Relaxed structures: LaRuGe

In LaRuGe, every Ge atom was replaced by Sn or Pb. Each began in the structure of LaRuGe, and the atoms and the lattice relaxed within its symmetry.

LaRuGe (P4/nmm), relaxed in AM05 (VASP):
{"group": "P4/nmm", "origin": 2, "cell": {"a": 4.286, "c": 7.002}, "sites": [["Ge", "2c", 0.25, 0.25, 0.1839], ["La", "2c", 0.25, 0.25, 0.6894], ["Ru", "2a", 0.25, 0.75, 0]]}

LaRuSn (P4/nmm), relaxed in PBEsol (our DFT code):
{"group": "P4/nmm", "origin": 2, "cell": {"a": 4.546, "c": 7.076}, "sites": [["La", "2c", 0.25, 0.25, 0.7048], ["Ru", "2a", 0.25, 0.75, 0], ["Sn", "2c", 0.25, 0.25, 0.2027]]}

LaRuSn (P4/nmm), relaxed in r2SCAN+rVV10 (our DFT code):
{"group": "P4/nmm", "origin": 2, "cell": {"a": 4.587, "c": 7.105}, "sites": [["La", "2c", 0.25, 0.25, 0.7054], ["Ru", "2a", 0.25, 0.75, 0], ["Sn", "2c", 0.25, 0.25, 0.2004]]}

LaRuSn (P4/nmm), relaxed in HSE06 (our DFT code):
{"group": "P4/nmm", "origin": 2, "cell": {"a": 4.597, "c": 7.135}, "sites": [["La", "2c", 0.25, 0.25, 0.7073], ["Ru", "2a", 0.25, 0.75, 0], ["Sn", "2c", 0.25, 0.25, 0.1965]]}

LaRuPb (P4/nmm), relaxed in PBEsol (our DFT code):
{"group": "P4/nmm", "origin": 2, "cell": {"a": 4.622, "c": 7.081}, "sites": [["La", "2c", 0.25, 0.25, 0.7189], ["Pb", "2c", 0.25, 0.25, 0.2191], ["Ru", "2a", 0.25, 0.75, 0]]}

LaRuPb (P4/nmm), relaxed in AM05 (VASP):
{"group": "P4/nmm", "origin": 2, "cell": {"a": 4.611, "c": 7.106}, "sites": [["La", "2c", 0.25, 0.25, 0.719], ["Pb", "2c", 0.25, 0.25, 0.2163], ["Ru", "2a", 0.25, 0.75, 0]]}

LaRuPb (P4/nmm), relaxed in r2SCAN+rVV10 (our DFT code):
{"group": "P4/nmm", "origin": 2, "cell": {"a": 4.659, "c": 7.105}, "sites": [["La", "2c", 0.25, 0.25, 0.7183], ["Pb", "2c", 0.25, 0.25, 0.2171], ["Ru", "2a", 0.25, 0.75, 0]]}

LaRuPb (P4/nmm), relaxed in HSE06 (our DFT code):
{"group": "P4/nmm", "origin": 2, "cell": {"a": 4.672, "c": 7.144}, "sites": [["La", "2c", 0.25, 0.25, 0.7204], ["Pb", "2c", 0.25, 0.25, 0.2128], ["Ru", "2a", 0.25, 0.75, 0]]}

LaRuPb (P4/nmm), held on the lattice of LaRuGe, relaxed in r2SCAN (our DFT code):
{"group": "P4/nmm", "origin": 2, "cell": {"a": 4.339, "c": 7.077}, "sites": [["La", "2c", 0.25, 0.25, 0.6955], ["Pb", "2c", 0.25, 0.25, 0.2225], ["Ru", "2a", 0.25, 0.75, 0]]}

LaRuPb (P4/nmm), held on the lattice of LaRuGe, relaxed in PBEsol (our DFT code):
{"group": "P4/nmm", "origin": 2, "cell": {"a": 4.289, "c": 6.982}, "sites": [["La", "2c", 0.25, 0.25, 0.6928], ["Pb", "2c", 0.25, 0.25, 0.2265], ["Ru", "2a", 0.25, 0.75, 0]]}

LaRuPb (P4/nmm), held on the lattice of LaRuGe, relaxed in r2SCAN+rVV10 (our DFT code):
{"group": "P4/nmm", "origin": 2, "cell": {"a": 4.323, "c": 7.01}, "sites": [["La", "2c", 0.25, 0.25, 0.6944], ["Pb", "2c", 0.25, 0.25, 0.2241], ["Ru", "2a", 0.25, 0.75, 0]]}

LaRuPb (P4/nmm), held on the lattice of LaRuGe, relaxed in HSE06 (our DFT code):
{"group": "P4/nmm", "origin": 2, "cell": {"a": 4.323, "c": 7.105}, "sites": [["La", "2c", 0.25, 0.25, 0.6961], ["Pb", "2c", 0.25, 0.25, 0.2184], ["Ru", "2a", 0.25, 0.75, 0]]}
